Relaxed structures: V5B2Si

In V5B2Si, every V atom was replaced by Cr or Ta. Each began in the structure of V5B2Si, and the atoms and the lattice relaxed within its symmetry.

Cr5B2Si (I4/mcm), held on the lattice of V5B2Si, relaxed in r2SCAN (VASP):
{"group": "I4/mcm", "cell": {"a": 5.758, "c": 10.707}, "sites": [["B", "8h", 0.1155, 0.3845, 0], ["Cr", "4c", 0, 0, 0], ["Cr", "16l", 0.1725, 0.3275, 0.3675], ["Si", "4a", 0, 0, 0.25]]}

Cr5B2Si (I4/mcm), held on the lattice of V5B2Si, relaxed in PBEsol (VASP):
{"group": "I4/mcm", "cell": {"a": 5.728, "c": 10.66}, "sites": [["B", "8h", 0.1175, 0.3825, 0], ["Cr", "4c", 0, 0, 0], ["Cr", "16l", 0.1701, 0.3299, 0.3664], ["Si", "4a", 0, 0, 0.25]]}
